Relaxed structures: TiZr5N6

The amount of Nb in TiZr5N6 was varied, by putting it in place of one Zr atom (site 2 of 3) in cells of 48 and 12 atoms. In each cell the atoms and the lattice relaxed.

TiZr5N6 (P-6m2), relaxed in LDA (GPAW):
{"group": "P-6m2", "cell": {"a": 3.097, "c": 16.002}, "sites": [["N", "2h", "1/3", "2/3", 0.0846], ["N", "2h", "1/3", "2/3", 0.254], ["N", "2h", "1/3", "2/3", 0.4228], ["Ti", "1b", 0, 0, 0.5], ["Zr", "1e", "2/3", "1/3", 0], ["Zr", "2g", 0, 0, 0.1695], ["Zr", "2i", "2/3", "1/3", 0.3391]]}

Nb substituting for Zr (site 2 of 3) in TiZr5N6 (P-6m2), 5% Nb, relaxed in r2SCAN (VASP):
{"group": "P-6m2", "cell": {"a": 6.282, "c": 16.295}, "sites": [["N", "2h", "1/3", "2/3", 0.0844], ["N", "2h", "1/3", "2/3", 0.2534], ["N", "2h", "1/3", "2/3", 0.4227], ["N", "6n", 0.3286, 0.1643, 0.0835], ["N", "6n", 0.3331, 0.1665, 0.4226], ["N", "6n", 0.3342, 0.1671, 0.2534], ["Nb", "1a", 0, 0, 0], ["Ti", "1f", "2/3", "1/3", 0.5], ["Ti", "3k", 0.1669, 0.3339, 0.5], ["Zr", "2g", 0, 0, 0.3388], ["Zr", "2i", "2/3", "1/3", 0.1689], ["Zr", "3j", 0.0015, 0.5008, 0], ["Zr", "6n", 0.0001, 0.5, 0.3385], ["Zr", "6n", 0.1666, 0.3331, 0.1694]]}

Nb substituting for Zr (site 2 of 3) in TiZr5N6 (P-6m2), 5% Nb, relaxed in PBEsol (VASP):
{"group": "P-6m2", "cell": {"a": 6.239, "c": 16.147}, "sites": [["N", "2h", "1/3", "2/3", 0.0845], ["N", "2h", "1/3", "2/3", 0.2536], ["N", "2h", "1/3", "2/3", 0.423], ["N", "6n", 0.3279, 0.1639, 0.0833], ["N", "6n", 0.3331, 0.1666, 0.423], ["N", "6n", 0.3343, 0.1672, 0.2536], ["Nb", "1a", 0, 0, 0], ["Ti", "1f", "2/3", "1/3", 0.5], ["Ti", "3k", 0.1669, 0.3338, 0.5], ["Zr", "2g", 0, 0, 0.339], ["Zr", "2i", "2/3", "1/3", 0.1688], ["Zr", "3j", 0.0015, 0.5007, 0], ["Zr", "6n", 0, 0.5, 0.3388], ["Zr", "6n", 0.1666, 0.3331, 0.1695]]}

Nb substituting for Zr (site 2 of 3) in TiZr5N6 (P-6m2), 20% Nb, relaxed in r2SCAN (VASP):
12
Lattice="1.5543 0 2.6921 -3.1086 0 0 0 -16.35 0" pbc="T T T"
Zr 0 -14.934 0
Ti 0 -9.537 0
Zr 0 -4.141 0
N -1.554 -13.571 0.897
N -1.554 -10.801 0.897
N -1.554 -8.274 0.897
N -1.554 -5.504 0.897
N -1.554 -2.683 0.897
N -1.554 -0.042 0.897
Zr 0 -12.184 1.795
Zr 0 -6.891 1.795
Nb 0 -1.362 1.795

Nb substituting for Zr (site 2 of 3) in TiZr5N6 (P-6m2), 20% Nb, relaxed in PBEsol (VASP):
12
Lattice="1.5437 0 2.6737 -3.0874 0 0 0 -16.2054 0" pbc="T T T"
Zr 0 -14.805 0
Ti 0 -9.453 0
Zr 0 -4.101 0
N -1.544 -13.453 0.891
N -1.544 -10.7 0.891
N -1.544 -8.206 0.891
N -1.544 -5.454 0.891
N -1.544 -2.654 0.891
N -1.544 -0.047 0.891
Zr 0 -12.072 1.783
Zr 0 -6.834 1.783
Nb 0 -1.35 1.783

Nb substituting for Zr (site 2 of 3) in TiZr5N6 (P-6m2), 20% Nb, relaxed in LDA (GPAW):
12
Lattice="1.529 0 2.6482 -3.0579 0 0 0 -16.052 0" pbc="T T T"
Zr 0 -14.665 0
Ti 0 -9.364 0
Zr 0 -4.062 0
N -1.529 -13.327 0.883
N -1.529 -10.603 0.883
N -1.529 -8.124 0.883
N -1.529 -5.401 0.883
N -1.529 -2.63 0.883
N -1.529 -0.046 0.883
Zr 0 -11.959 1.765
Zr 0 -6.769 1.765
Nb 0 -1.338 1.765
